Relaxed structures: Sb2InSn

Biaxial strain was applied to Sb2InSn in the (001) plane. Positive strain is tensile. The atoms and the rest of the lattice relaxed, so that the only stress is the imposed one.

Sb2InSn (P4/mmm), relaxed in PBEsol (VASP):
{"group": "P4/mmm", "cell": {"a": 4.281, "c": 6.073}, "sites": [["In", "1d", 0.5, 0.5, 0.5], ["Sb", "1b", 0, 0, 0.5], ["Sb", "1c", 0.5, 0.5, 0], ["Sn", "1a", 0, 0, 0]]}

Sb2InSn (P4/mmm), relaxed in PBEsol+D3(BJ)-ATM+SOC (our DFT code):
{"group": "P4/mmm", "cell": {"a": 4.228, "c": 5.998}, "sites": [["In", "1d", 0.5, 0.5, 0.5], ["Sb", "1b", 0, 0, 0.5], ["Sb", "1c", 0.5, 0.5, 0], ["Sn", "1a", 0, 0, 0]]}

Sb2InSn (P4/mmm), relaxed in r2SCAN+D3(BJ) (our DFT code):
{"group": "P4/mmm", "cell": {"a": 4.286, "c": 6.088}, "sites": [["In", "1d", 0.5, 0.5, 0.5], ["Sb", "1b", 0, 0, 0.5], ["Sb", "1c", 0.5, 0.5, 0], ["Sn", "1a", 0, 0, 0]]}

Sb2InSn (P4/mmm), relaxed in r2SCAN-L (VASP):
{"group": "P4/mmm", "cell": {"a": 4.326, "c": 6.14}, "sites": [["In", "1d", 0.5, 0.5, 0.5], ["Sb", "1b", 0, 0, 0.5], ["Sb", "1c", 0.5, 0.5, 0], ["Sn", "1a", 0, 0, 0]]}

Sb2InSn (P4/mmm), relaxed in HISS (our DFT code):
{"group": "P4/mmm", "cell": {"a": 4.286, "c": 6.103}, "sites": [["In", "1d", 0.5, 0.5, 0.5], ["Sb", "1b", 0, 0, 0.5], ["Sb", "1c", 0.5, 0.5, 0], ["Sn", "1a", 0, 0, 0]]}

Sb2InSn (P4/mmm), relaxed in HSE06 (our DFT code):
{"group": "P4/mmm", "cell": {"a": 4.301, "c": 6.129}, "sites": [["In", "1d", 0.5, 0.5, 0.5], ["Sb", "1b", 0, 0, 0.5], ["Sb", "1c", 0.5, 0.5, 0], ["Sn", "1a", 0, 0, 0]]}

Sb2InSn (P4/mmm), relaxed in optB88-vdW (CP2K):
{"group": "P4/mmm", "cell": {"a": 4.412, "c": 6.256}, "sites": [["In", "1d", 0.5, 0.5, 0.5], ["Sb", "1b", 0, 0, 0.5], ["Sb", "1c", 0.5, 0.5, 0], ["Sn", "1a", 0, 0, 0]]}

Sb2InSn (P4/mmm), -1% biaxial strain in the (001) plane, relaxed in r2SCAN (our DFT code):
{"group": "P4/mmm", "cell": {"a": 4.271, "c": 6.145}, "sites": [["In", "1d", 0.5, 0.5, 0.5], ["Sb", "1b", 0, 0, 0.5], ["Sb", "1c", 0.5, 0.5, 0], ["Sn", "1a", 0, 0, 0]]}

Sb2InSn (P4/mmm), -1% biaxial strain in the (001) plane, relaxed in PBEsol (VASP):
{"group": "P4/mmm", "cell": {"a": 4.238, "c": 6.085}, "sites": [["In", "1d", 0.5, 0.5, 0.5], ["Sb", "1b", 0, 0, 0.5], ["Sb", "1c", 0.5, 0.5, 0], ["Sn", "1a", 0, 0, 0]]}

Sb2InSn (P4/mmm), -1% biaxial strain in the (001) plane, relaxed in PBEsol+D3(BJ)-ATM+SOC (our DFT code):
{"group": "P4/mmm", "cell": {"a": 4.186, "c": 6.006}, "sites": [["In", "1d", 0.5, 0.5, 0.5], ["Sb", "1b", 0, 0, 0.5], ["Sb", "1c", 0.5, 0.5, 0], ["Sn", "1a", 0, 0, 0]]}

Sb2InSn (P4/mmm), -1% biaxial strain in the (001) plane, relaxed in r2SCAN+D3(BJ) (our DFT code):
{"group": "P4/mmm", "cell": {"a": 4.244, "c": 6.103}, "sites": [["In", "1d", 0.5, 0.5, 0.5], ["Sb", "1b", 0, 0, 0.5], ["Sb", "1c", 0.5, 0.5, 0], ["Sn", "1a", 0, 0, 0]]}

Sb2InSn (P4/mmm), -1% biaxial strain in the (001) plane, relaxed in r2SCAN-L (VASP):
{"group": "P4/mmm", "cell": {"a": 4.282, "c": 6.159}, "sites": [["In", "1d", 0.5, 0.5, 0.5], ["Sb", "1b", 0, 0, 0.5], ["Sb", "1c", 0.5, 0.5, 0], ["Sn", "1a", 0, 0, 0]]}

Sb2InSn (P4/mmm), -1% biaxial strain in the (001) plane, relaxed in HISS (our DFT code):
{"group": "P4/mmm", "cell": {"a": 4.244, "c": 6.113}, "sites": [["In", "1d", 0.5, 0.5, 0.5], ["Sb", "1b", 0, 0, 0.5], ["Sb", "1c", 0.5, 0.5, 0], ["Sn", "1a", 0, 0, 0]]}

Sb2InSn (P4/mmm), -1% biaxial strain in the (001) plane, relaxed in HSE06 (our DFT code):
{"group": "P4/mmm", "cell": {"a": 4.258, "c": 6.136}, "sites": [["In", "1d", 0.5, 0.5, 0.5], ["Sb", "1b", 0, 0, 0.5], ["Sb", "1c", 0.5, 0.5, 0], ["Sn", "1a", 0, 0, 0]]}

Sb2InSn (P4/mmm), -1% biaxial strain in the (001) plane, relaxed in optB88-vdW (CP2K):
{"group": "P4/mmm", "cell": {"a": 4.368, "c": 6.272}, "sites": [["In", "1d", 0.5, 0.5, 0.5], ["Sb", "1b", 0, 0, 0.5], ["Sb", "1c", 0.5, 0.5, 0], ["Sn", "1a", 0, 0, 0]]}

Sb2InSn (P4/mmm), -2% biaxial strain in the (001) plane, relaxed in r2SCAN (our DFT code):
{"group": "P4/mmm", "cell": {"a": 4.228, "c": 6.161}, "sites": [["In", "1d", 0.5, 0.5, 0.5], ["Sb", "1b", 0, 0, 0.5], ["Sb", "1c", 0.5, 0.5, 0], ["Sn", "1a", 0, 0, 0]]}

Sb2InSn (P4/mmm), -2% biaxial strain in the (001) plane, relaxed in PBEsol (VASP):
{"group": "P4/mmm", "cell": {"a": 4.195, "c": 6.098}, "sites": [["In", "1d", 0.5, 0.5, 0.5], ["Sb", "1b", 0, 0, 0.5], ["Sb", "1c", 0.5, 0.5, 0], ["Sn", "1a", 0, 0, 0]]}

Sb2InSn (P4/mmm), -2% biaxial strain in the (001) plane, relaxed in PBEsol+D3(BJ)-ATM+SOC (our DFT code):
{"group": "P4/mmm", "cell": {"a": 4.144, "c": 6.015}, "sites": [["In", "1d", 0.5, 0.5, 0.5], ["Sb", "1b", 0, 0, 0.5], ["Sb", "1c", 0.5, 0.5, 0], ["Sn", "1a", 0, 0, 0]]}

Sb2InSn (P4/mmm), -2% biaxial strain in the (001) plane, relaxed in r2SCAN+D3(BJ) (our DFT code):
{"group": "P4/mmm", "cell": {"a": 4.201, "c": 6.118}, "sites": [["In", "1d", 0.5, 0.5, 0.5], ["Sb", "1b", 0, 0, 0.5], ["Sb", "1c", 0.5, 0.5, 0], ["Sn", "1a", 0, 0, 0]]}

Sb2InSn (P4/mmm), -2% biaxial strain in the (001) plane, relaxed in r2SCAN-L (VASP):
{"group": "P4/mmm", "cell": {"a": 4.239, "c": 6.177}, "sites": [["In", "1d", 0.5, 0.5, 0.5], ["Sb", "1b", 0, 0, 0.5], ["Sb", "1c", 0.5, 0.5, 0], ["Sn", "1a", 0, 0, 0]]}

Sb2InSn (P4/mmm), -2% biaxial strain in the (001) plane, relaxed in HISS (our DFT code):
{"group": "P4/mmm", "cell": {"a": 4.201, "c": 6.123}, "sites": [["In", "1d", 0.5, 0.5, 0.5], ["Sb", "1b", 0, 0, 0.5], ["Sb", "1c", 0.5, 0.5, 0], ["Sn", "1a", 0, 0, 0]]}

Sb2InSn (P4/mmm), -2% biaxial strain in the (001) plane, relaxed in HSE06 (our DFT code):
{"group": "P4/mmm", "cell": {"a": 4.215, "c": 6.145}, "sites": [["In", "1d", 0.5, 0.5, 0.5], ["Sb", "1b", 0, 0, 0.5], ["Sb", "1c", 0.5, 0.5, 0], ["Sn", "1a", 0, 0, 0]]}

Sb2InSn (P4/mmm), -2% biaxial strain in the (001) plane, relaxed in optB88-vdW (CP2K):
{"group": "P4/mmm", "cell": {"a": 4.324, "c": 6.288}, "sites": [["In", "1d", 0.5, 0.5, 0.5], ["Sb", "1b", 0, 0, 0.5], ["Sb", "1c", 0.5, 0.5, 0], ["Sn", "1a", 0, 0, 0]]}

Sb2InSn (P4/mmm), -3% biaxial strain in the (001) plane, relaxed in r2SCAN (our DFT code):
{"group": "P4/mmm", "cell": {"a": 4.185, "c": 6.175}, "sites": [["In", "1d", 0.5, 0.5, 0.5], ["Sb", "1b", 0, 0, 0.5], ["Sb", "1c", 0.5, 0.5, 0], ["Sn", "1a", 0, 0, 0]]}

Sb2InSn (P4/mmm), -3% biaxial strain in the (001) plane, relaxed in PBEsol (VASP):
{"group": "P4/mmm", "cell": {"a": 4.152, "c": 6.111}, "sites": [["In", "1d", 0.5, 0.5, 0.5], ["Sb", "1b", 0, 0, 0.5], ["Sb", "1c", 0.5, 0.5, 0], ["Sn", "1a", 0, 0, 0]]}

Sb2InSn (P4/mmm), -3% biaxial strain in the (001) plane, relaxed in PBEsol+D3(BJ)-ATM+SOC (our DFT code):
{"group": "P4/mmm", "cell": {"a": 4.101, "c": 6.027}, "sites": [["In", "1d", 0.5, 0.5, 0.5], ["Sb", "1b", 0, 0, 0.5], ["Sb", "1c", 0.5, 0.5, 0], ["Sn", "1a", 0, 0, 0]]}

Sb2InSn (P4/mmm), -3% biaxial strain in the (001) plane, relaxed in r2SCAN+D3(BJ) (our DFT code):
{"group": "P4/mmm", "cell": {"a": 4.158, "c": 6.13}, "sites": [["In", "1d", 0.5, 0.5, 0.5], ["Sb", "1b", 0, 0, 0.5], ["Sb", "1c", 0.5, 0.5, 0], ["Sn", "1a", 0, 0, 0]]}

Sb2InSn (P4/mmm), -3% biaxial strain in the (001) plane, relaxed in r2SCAN-L (VASP):
{"group": "P4/mmm", "cell": {"a": 4.196, "c": 6.192}, "sites": [["In", "1d", 0.5, 0.5, 0.5], ["Sb", "1b", 0, 0, 0.5], ["Sb", "1c", 0.5, 0.5, 0], ["Sn", "1a", 0, 0, 0]]}

Sb2InSn (P4/mmm), -3% biaxial strain in the (001) plane, relaxed in HISS (our DFT code):
{"group": "P4/mmm", "cell": {"a": 4.158, "c": 6.138}, "sites": [["In", "1d", 0.5, 0.5, 0.5], ["Sb", "1b", 0, 0, 0.5], ["Sb", "1c", 0.5, 0.5, 0], ["Sn", "1a", 0, 0, 0]]}

Sb2InSn (P4/mmm), -3% biaxial strain in the (001) plane, relaxed in HSE06 (our DFT code):
{"group": "P4/mmm", "cell": {"a": 4.172, "c": 6.16}, "sites": [["In", "1d", 0.5, 0.5, 0.5], ["Sb", "1b", 0, 0, 0.5], ["Sb", "1c", 0.5, 0.5, 0], ["Sn", "1a", 0, 0, 0]]}

Sb2InSn (P4/mmm), -3% biaxial strain in the (001) plane, relaxed in optB88-vdW (CP2K):
{"group": "P4/mmm", "cell": {"a": 4.28, "c": 6.304}, "sites": [["In", "1d", 0.5, 0.5, 0.5], ["Sb", "1b", 0, 0, 0.5], ["Sb", "1c", 0.5, 0.5, 0], ["Sn", "1a", 0, 0, 0]]}

Sb2InSn (P4/mmm), -3% biaxial strain in the (001) plane, other dimensions held, relaxed in r2SCAN (our DFT code):
{"group": "P4/mmm", "cell": {"a": 4.185, "c": 6.127}, "sites": [["In", "1d", 0.5, 0.5, 0.5], ["Sb", "1b", 0, 0, 0.5], ["Sb", "1c", 0.5, 0.5, 0], ["Sn", "1a", 0, 0, 0]]}

Sb2InSn (P4/mmm), -3% biaxial strain in the (001) plane, other dimensions held, relaxed in PBEsol (VASP):
{"group": "P4/mmm", "cell": {"a": 4.152, "c": 6.074}, "sites": [["In", "1d", 0.5, 0.5, 0.5], ["Sb", "1b", 0, 0, 0.5], ["Sb", "1c", 0.5, 0.5, 0], ["Sn", "1a", 0, 0, 0]]}

Sb2InSn (P4/mmm), -3% biaxial strain in the (001) plane, other dimensions held, relaxed in PBEsol+D3(BJ)-ATM+SOC (our DFT code):
{"group": "P4/mmm", "cell": {"a": 4.101, "c": 5.997}, "sites": [["In", "1d", 0.5, 0.5, 0.5], ["Sb", "1b", 0, 0, 0.5], ["Sb", "1c", 0.5, 0.5, 0], ["Sn", "1a", 0, 0, 0]]}

Sb2InSn (P4/mmm), -3% biaxial strain in the (001) plane, other dimensions held, relaxed in r2SCAN+D3(BJ) (our DFT code):
{"group": "P4/mmm", "cell": {"a": 4.158, "c": 6.086}, "sites": [["In", "1d", 0.5, 0.5, 0.5], ["Sb", "1b", 0, 0, 0.5], ["Sb", "1c", 0.5, 0.5, 0], ["Sn", "1a", 0, 0, 0]]}

Sb2InSn (P4/mmm), -3% biaxial strain in the (001) plane, other dimensions held, relaxed in r2SCAN-L (VASP):
{"group": "P4/mmm", "cell": {"a": 4.196, "c": 6.141}, "sites": [["In", "1d", 0.5, 0.5, 0.5], ["Sb", "1b", 0, 0, 0.5], ["Sb", "1c", 0.5, 0.5, 0], ["Sn", "1a", 0, 0, 0]]}

Sb2InSn (P4/mmm), -3% biaxial strain in the (001) plane, other dimensions held, relaxed in HISS (our DFT code):
{"group": "P4/mmm", "cell": {"a": 4.158, "c": 6.101}, "sites": [["In", "1d", 0.5, 0.5, 0.5], ["Sb", "1b", 0, 0, 0.5], ["Sb", "1c", 0.5, 0.5, 0], ["Sn", "1a", 0, 0, 0]]}

Sb2InSn (P4/mmm), -3% biaxial strain in the (001) plane, other dimensions held, relaxed in HSE06 (our DFT code):
{"group": "P4/mmm", "cell": {"a": 4.172, "c": 6.124}, "sites": [["In", "1d", 0.5, 0.5, 0.5], ["Sb", "1b", 0, 0, 0.5], ["Sb", "1c", 0.5, 0.5, 0], ["Sn", "1a", 0, 0, 0]]}

Sb2InSn (P4/mmm), -3% biaxial strain in the (001) plane, other dimensions held, relaxed in optB88-vdW (CP2K):
{"group": "P4/mmm", "cell": {"a": 4.28, "c": 6.255}, "sites": [["In", "1d", 0.5, 0.5, 0.5], ["Sb", "1b", 0, 0, 0.5], ["Sb", "1c", 0.5, 0.5, 0], ["Sn", "1a", 0, 0, 0]]}
